Relaxed structures: MgCuP

The amount of Si in MgCuP was varied, by putting it in place of one P atom in cells of 48, 24 and 12 atoms. In each cell the atoms and the lattice relaxed.

MgCuP (P4/nmm), relaxed in WC (GPAW):
{"group": "P4/nmm", "origin": 2, "cell": {"a": 3.826, "c": 6.118}, "sites": [["Cu", "2a", 0.25, 0.75, 0], ["Mg", "2c", 0.25, 0.25, 0.6673], ["P", "2c", 0.25, 0.25, 0.2467]]}

MgCuP (P4/nmm), relaxed in TPSS (VASP):
{"group": "P4/nmm", "origin": 2, "cell": {"a": 3.821, "c": 6.207}, "sites": [["Cu", "2a", 0.25, 0.75, 0], ["Mg", "2c", 0.25, 0.25, 0.6687], ["P", "2c", 0.25, 0.25, 0.2502]]}

Si substituting for P in MgCuP (P4/nmm), 6.25% Si, relaxed in r2SCAN (our DFT code):
{"group": "I4mm", "cell": {"a": 10.847, "c": 12.249}, "sites": [["Cu", "8c", 0.1239, 0.1239, 0.8758], ["Cu", "8c", 0.1255, 0.1255, 0.3739], ["Cu", "16e", 0.1247, 0.3751, 0.8747], ["Mg", "2a", 0, 0, 0.0428], ["Mg", "2a", 0, 0, 0.5367], ["Mg", "4b", 0, 0.5, 0.0421], ["Mg", "8c", 0.25, 0.25, 0.5415], ["Mg", "8d", 0, 0.2477, 0.2087], ["Mg", "8d", 0, 0.2493, 0.7087], ["P", "2a", 0, 0, 0.7498], ["P", "4b", 0, 0.5, 0.252], ["P", "8c", 0.2481, 0.2481, 0.7526], ["P", "8d", 0, 0.2509, 0.9975], ["P", "8d", 0, 0.2516, 0.4987], ["Si", "2a", 0, 0, 0.2554]]}

Si substituting for P in MgCuP (P4/nmm), 6.25% Si, relaxed in PBEsol (our DFT code):
{"group": "I4mm", "cell": {"a": 10.805, "c": 12.197}, "sites": [["Cu", "8c", 0.1239, 0.1239, 0.8757], ["Cu", "8c", 0.1259, 0.1259, 0.3746], ["Cu", "16e", 0.1246, 0.3751, 0.8746], ["Mg", "2a", 0, 0, 0.0428], ["Mg", "2a", 0, 0, 0.5375], ["Mg", "4b", 0, 0.5, 0.0421], ["Mg", "8c", 0.2498, 0.2498, 0.0418], ["Mg", "8d", 0, 0.2479, 0.2084], ["Mg", "8d", 0, 0.2493, 0.7084], ["P", "2a", 0, 0, 0.7507], ["P", "4b", 0, 0.5, 0.2526], ["P", "8c", 0.2482, 0.2482, 0.7534], ["P", "8d", 0, 0.2509, 0.9966], ["P", "8d", 0, 0.2515, 0.4977], ["Si", "2a", 0, 0, 0.2558]]}

Si substituting for P in MgCuP (P4/nmm), 12.5% Si, relaxed in r2SCAN (our DFT code):
{"group": "I4mm", "cell": {"a": 7.663, "c": 12.307}, "sites": [["Cu", "8d", 0, 0.2484, 0.4984], ["Cu", "8d", 0, 0.2495, 0.0011], ["Mg", "2a", 0, 0, 0.1677], ["Mg", "2a", 0, 0, 0.6631], ["Mg", "4b", 0, 0.5, 0.167], ["Mg", "8c", 0.2498, 0.2498, 0.8332], ["P", "2a", 0, 0, 0.8757], ["P", "4b", 0, 0.5, 0.3788], ["P", "8c", 0.2498, 0.2498, 0.6228], ["Si", "2a", 0, 0, 0.3794]]}

Si substituting for P in MgCuP (P4/nmm), 12.5% Si, relaxed in PBEsol (our DFT code):
{"group": "I4mm", "cell": {"a": 7.633, "c": 12.257}, "sites": [["Cu", "8d", 0, 0.249, 0.4991], ["Cu", "8d", 0, 0.2496, 0.0009], ["Mg", "2a", 0, 0, 0.1675], ["Mg", "2a", 0, 0, 0.6639], ["Mg", "4b", 0, 0.5, 0.1673], ["Mg", "8c", 0.25, 0.25, 0.8329], ["P", "2a", 0, 0, 0.8767], ["P", "4b", 0, 0.5, 0.3795], ["P", "8c", 0.2497, 0.2497, 0.6218], ["Si", "2a", 0, 0, 0.3794]]}

Si substituting for P in MgCuP (P4/nmm), 25% Si, relaxed in r2SCAN (our DFT code):
12
Lattice="-3.8444 3.8444 0 -3.8444 -3.8444 0 3.8444 0 6.154" pbc="T T T"
P -3.844 -1.922 1.501
P -3.844 1.922 1.501
Mg -5.767 0 2.047
Mg -1.922 0 2.034
Mg 0 -1.922 4.099
Mg 0 1.922 4.099
P -1.922 0 4.68
Si 1.922 0 4.683
Cu 1.922 -1.917 6.147
Cu 0.005 0 6.147
Cu 3.84 0 6.147
Cu 1.922 1.917 6.147

Si substituting for P in MgCuP (P4/nmm), 25% Si, relaxed in PBEsol (our DFT code):
12
Lattice="-3.8291 3.8291 0 -3.8291 -3.8291 0 3.8291 0 6.1335" pbc="T T T"
P -3.829 -1.915 1.48
P -3.829 1.915 1.48
Mg -5.744 0 2.043
Mg -1.915 0 2.035
Mg 0 -1.915 4.08
Mg 0 1.915 4.08
P -1.915 0 4.67
Si 1.915 0 4.671
Cu -1.915 -1.913 6.132
Cu -3.827 0 6.132
Cu -0.002 0 6.132
Cu -1.915 1.913 6.132

Si substituting for P in MgCuP (P4/nmm), 25% Si, relaxed in WC (GPAW):
12
Lattice="-3.8418 3.8418 0 -3.8418 -3.8418 0 3.8418 0 6.1494" pbc="T T T"
P -3.842 -1.921 1.494
P -3.842 1.921 1.494
Mg -5.763 0 2.047
Mg -1.921 0 2.039
Mg 0 -1.921 4.092
Mg 0 1.921 4.092
P -1.921 0 4.674
Si 1.921 0 4.678
Cu -1.921 -1.922 6.146
Cu -3.842 0 6.146
Cu 0.001 0 6.146
Cu -1.921 1.922 6.146

Si substituting for P in MgCuP (P4/nmm), 25% Si, relaxed in TPSS (VASP):
12
Lattice="-3.8401 3.8401 0 -3.8401 -3.8401 0 3.8401 0 6.2201" pbc="T T T"
P -3.84 -1.92 1.536
P -3.84 1.92 1.536
Mg -5.76 0 2.065
Mg -1.92 0 2.051
Mg 0 -1.92 4.151
Mg 0 1.92 4.151
P -1.92 0 4.708
Si 1.92 0 4.719
Cu 1.92 -1.915 6.211
Cu 0.005 0 6.211
Cu 3.835 0 6.211
Cu 1.92 1.915 6.211
